Crystal record: Th3Co3Sn2Pb (Amm2)

Th3Co3Sn2Pb was derived from ThCoSn (P-62m) by replacing 33.3% of the Sn by Pb in an ordered pattern.

Structure relaxed by r2SCAN in our DFT code. Also run on that structure: AM05 (VASP). Relaxed separately: PBEsol (our DFT code) and the machine-learned potential PET-OMat-S.

Computing times, on virtual CPUs of a shared Intel Xeon (Granite Rapids) server
Method | k-points | One run
r2SCAN (our DFT code) | 6×6×9 | 2.7 min on 4 CPUs
r2SCAN (VASP) | 6×6×9 | not given
PBEsol (our DFT code) | 6×6×9 | 2.3 min on 2 CPUs
AM05 (VASP) | 6×6×9 | not given
r2SCAN (our DFT code, second run) | 6×6×9 | 3.3 min on 2 CPUs
PET-OMat-S | n/a | under 1 s on 1 CPU
One run is the wall time to compute the 9-atom cell from scratch, at fixed geometry with those k-points, plus any analysis of its bands, orbitals and charges, which differs between methods.

The properties listed below are for a state with no moment on Co. The density of states is a broadened average over interpolated bands, and can be 20% or more from the value at the Fermi level itself. The k-mesh alone can make changes of about 3% in the density of states, so its trend here is hardly resolved.

The crystal is orthorhombic, Amm2 (No. 38), with a = 4.049 Å, b = 12.733 Å, c = 7.458 Å. Its sites are Co 4d (0, 0.1707, 0.487), 2b (1/2, 0, 0.014); Pb 2a (0, 0, 0.749); Sn 4d (0, 0.1245, 0.125); Th 4e (1/2, 0.2903, 0.302), 2b (1/2, 0, 0.410).

At 0 K, PET-OMat-S finds no imaginary vibration in a supercell of 18 atoms. Its r2SCAN energy of mixing from ThCoSn and ThCoPb in the P-62m structure is −4 meV/atom.

Property | r2SCAN | PBEsol | PET-OMat-S | AM05
Formation energy (eV/atom) | −0.384 | −0.486 | −0.446 | n/a
Volume per atom (Å³) | 21.36 | 20.70 | 21.62 | n/a
Bulk modulus (GPa) | n/a | n/a | 104 | n/a
Density of states within 0.4 eV of E_F (states/eV per atom) | 0.45 | 0.52 | n/a | 0.55

It has no band gap in r2SCAN.